Computed properties of VNiAg (Imm2)

The starting structure is that of VNi2 (Immm), with half of the Ni replaced by Ag in one ordered arrangement.

Method
VASP relaxed the cell in PBEsol, with PBE PAW potentials (V_sv, Ni, Ag), a 500 eV cutoff, Gaussian smearing of 0.1 eV. A copy was also relaxed with the machine-learned potential PET-OMat-S and PBE (our DFT code).

Computing times, on virtual CPUs of a shared Intel Xeon (Granite Rapids) server
Method | k-points | One run
PBEsol (VASP) | 13×13×13 | not given
PBE (our DFT code) | 13×13×13 | 56 s on 1 CPU
rSCAN (VASP) | 13×13×13 | not given
PET-OMat-S | n/a | under 1 s on 1 CPU
One run is the wall time to compute the 3-atom cell from scratch, at fixed geometry with those k-points, plus any analysis of its bands, orbitals and charges, which differs between methods.

The density of states is a broadened average over interpolated bands, and can be 20% or more from the value at the Fermi level itself. The properties listed below are for a state with no moment on Ni. The Fermi velocity is from interpolated bands, which at times puts it 10 to 20% too low.

Properties
Property | PBEsol | PET-OMat-S | PBE
Formation energy (eV/atom) | 0.143 | 0.168 | 0.166
Volume per atom (Å³) | 13.15 | 13.78 | 13.82
Bulk modulus (GPa) | n/a | 147 | n/a
Density of states at E_F (states/eV per atom) | 0.74 | n/a | 0.80
Mean Fermi velocity (10⁵ m/s) | 3.1 | n/a | 2.9

It has no band gap in PBEsol, and the states at the Fermi level are mainly V d and Ni d.

Stability
At 0 K, PET-OMat-S finds no imaginary vibration in a supercell of 24 atoms. In PBEsol it is unstable against its elements.

Structure
{"space_group": "Imm2 (No. 44)", "abc_angstrom": [2.66, 3.613, 8.211], "angles": [90, 90, 90], "sites": [["V", "2a", 0, 0, 0.9863], ["Ni", "2a", 0, 0, 0.3447], ["Ag", "2a", 0, 0, 0.669]]}